Relaxed structures: CrMoN2

Biaxial strain was applied to CrMoN2 in the (0001) plane. Positive strain is tensile. Indices refer to the conventional cell of the ordered crystal (P63/mmc). The atoms and the rest of the lattice relaxed, so that the only stress is the imposed one.

CrMoN2 (P63/mmc), relaxed in optB88-vdW (VASP):
{"group": "P6_3/mmc", "cell": {"a": 2.772, "c": 10.957}, "sites": [["Cr", "2b", 0, 0, 0.25], ["Mo", "2a", 0, 0, 0], ["N", "4f", "1/3", "2/3", 0.1353]]}

CrMoN2 (P63/mmc), relaxed in r2SCAN (VASP):
{"group": "P6_3/mmc", "cell": {"a": 2.761, "c": 10.922}, "sites": [["Cr", "2b", 0, 0, 0.25], ["Mo", "2a", 0, 0, 0], ["N", "4f", "1/3", "2/3", 0.1352]]}

CrMoN2 (P63/mmc), relaxed in PBE (SIESTA):
{"group": "P6_3/mmc", "cell": {"a": 2.773, "c": 10.959}, "sites": [["Cr", "2b", 0, 0, 0.25], ["Mo", "2a", 0, 0, 0], ["N", "4f", "1/3", "2/3", 0.1351]]}

CrMoN2 (P63/mmc), +1.2% biaxial strain in the (0001) plane, relaxed in PBEsol (Quantum ESPRESSO):
{"group": "P6_3/mmc", "cell": {"a": 2.772, "c": 10.786}, "sites": [["Cr", "2b", 0, 0, 0.25], ["Mo", "2a", 0, 0, 0], ["N", "4f", "1/3", "2/3", 0.135]]}

CrMoN2 (P63/mmc), +1.2% biaxial strain in the (0001) plane, relaxed in optB88-vdW (VASP):
{"group": "P6_3/mmc", "cell": {"a": 2.805, "c": 10.883}, "sites": [["Cr", "2b", 0, 0, 0.25], ["Mo", "2a", 0, 0, 0], ["N", "4f", "1/3", "2/3", 0.1347]]}

CrMoN2 (P63/mmc), +1.2% biaxial strain in the (0001) plane, relaxed in r2SCAN (VASP):
{"group": "P6_3/mmc", "cell": {"a": 2.794, "c": 10.841}, "sites": [["Cr", "2b", 0, 0, 0.25], ["Mo", "2a", 0, 0, 0], ["N", "4f", "1/3", "2/3", 0.1347]]}

CrMoN2 (P63/mmc), +1.2% biaxial strain in the (0001) plane, relaxed in PBE (SIESTA):
{"group": "P6_3/mmc", "cell": {"a": 2.807, "c": 10.886}, "sites": [["Cr", "2b", 0, 0, 0.25], ["Mo", "2a", 0, 0, 0], ["N", "4f", "1/3", "2/3", 0.1347]]}

CrMoN2 (P63/mmc), +2.4% biaxial strain in the (0001) plane, relaxed in PBEsol (Quantum ESPRESSO):
{"group": "P6_3/mmc", "cell": {"a": 2.805, "c": 10.72}, "sites": [["Cr", "2b", 0, 0, 0.25], ["Mo", "2a", 0, 0, 0], ["N", "4f", "1/3", "2/3", 0.1345]]}

CrMoN2 (P63/mmc), +2.4% biaxial strain in the (0001) plane, relaxed in optB88-vdW (VASP):
{"group": "P6_3/mmc", "cell": {"a": 2.838, "c": 10.816}, "sites": [["Cr", "2b", 0, 0, 0.25], ["Mo", "2a", 0, 0, 0], ["N", "4f", "1/3", "2/3", 0.1342]]}

CrMoN2 (P63/mmc), +2.4% biaxial strain in the (0001) plane, relaxed in r2SCAN (VASP):
{"group": "P6_3/mmc", "cell": {"a": 2.827, "c": 10.77}, "sites": [["Cr", "2b", 0, 0, 0.25], ["Mo", "2a", 0, 0, 0], ["N", "4f", "1/3", "2/3", 0.1342]]}

CrMoN2 (P63/mmc), +2.4% biaxial strain in the (0001) plane, relaxed in PBE (SIESTA):
{"group": "P6_3/mmc", "cell": {"a": 2.84, "c": 10.818}, "sites": [["Cr", "2b", 0, 0, 0.25], ["Mo", "2a", 0, 0, 0], ["N", "4f", "1/3", "2/3", 0.1342]]}

CrMoN2 (P63/mmc), +3.6% biaxial strain in the (0001) plane, relaxed in PBEsol (Quantum ESPRESSO):
{"group": "P6_3/mmc", "cell": {"a": 2.838, "c": 10.658}, "sites": [["Cr", "2b", 0, 0, 0.25], ["Mo", "2a", 0, 0, 0], ["N", "4f", "1/3", "2/3", 0.1341]]}

CrMoN2 (P63/mmc), +3.6% biaxial strain in the (0001) plane, relaxed in optB88-vdW (VASP):
{"group": "P6_3/mmc", "cell": {"a": 2.871, "c": 10.749}, "sites": [["Cr", "2b", 0, 0, 0.25], ["Mo", "2a", 0, 0, 0], ["N", "4f", "1/3", "2/3", 0.1337]]}

CrMoN2 (P63/mmc), +3.6% biaxial strain in the (0001) plane, relaxed in r2SCAN (VASP):
{"group": "P6_3/mmc", "cell": {"a": 2.86, "c": 10.701}, "sites": [["Cr", "2b", 0, 0, 0.25], ["Mo", "2a", 0, 0, 0], ["N", "4f", "1/3", "2/3", 0.1336]]}

CrMoN2 (P63/mmc), +3.6% biaxial strain in the (0001) plane, relaxed in PBE (SIESTA):
{"group": "P6_3/mmc", "cell": {"a": 2.873, "c": 10.756}, "sites": [["Cr", "2b", 0, 0, 0.25], ["Mo", "2a", 0, 0, 0], ["N", "4f", "1/3", "2/3", 0.1337]]}

CrMoN2 (P63/mmc), +3.6% biaxial strain in the (0001) plane, other dimensions held, relaxed in PBEsol (Quantum ESPRESSO):
{"group": "P6_3/mmc", "cell": {"a": 2.838, "c": 10.859}, "sites": [["Cr", "2b", 0, 0, 0.25], ["Mo", "2a", 0, 0, 0], ["N", "4f", "1/3", "2/3", 0.1342]]}

CrMoN2 (P63/mmc), +3.6% biaxial strain in the (0001) plane, other dimensions held, relaxed in optB88-vdW (VASP):
{"group": "P6_3/mmc", "cell": {"a": 2.871, "c": 10.957}, "sites": [["Cr", "2b", 0, 0, 0.25], ["Mo", "2a", 0, 0, 0], ["N", "4f", "1/3", "2/3", 0.1339]]}

CrMoN2 (P63/mmc), +3.6% biaxial strain in the (0001) plane, other dimensions held, relaxed in r2SCAN (VASP):
{"group": "P6_3/mmc", "cell": {"a": 2.86, "c": 10.921}, "sites": [["Cr", "2b", 0, 0, 0.25], ["Mo", "2a", 0, 0, 0], ["N", "4f", "1/3", "2/3", 0.134]]}

CrMoN2 (P63/mmc), +3.6% biaxial strain in the (0001) plane, other dimensions held, relaxed in PBE (SIESTA):
{"group": "P6_3/mmc", "cell": {"a": 2.873, "c": 10.958}, "sites": [["Cr", "2b", 0, 0, 0.25], ["Mo", "2a", 0, 0, 0], ["N", "4f", "1/3", "2/3", 0.1338]]}
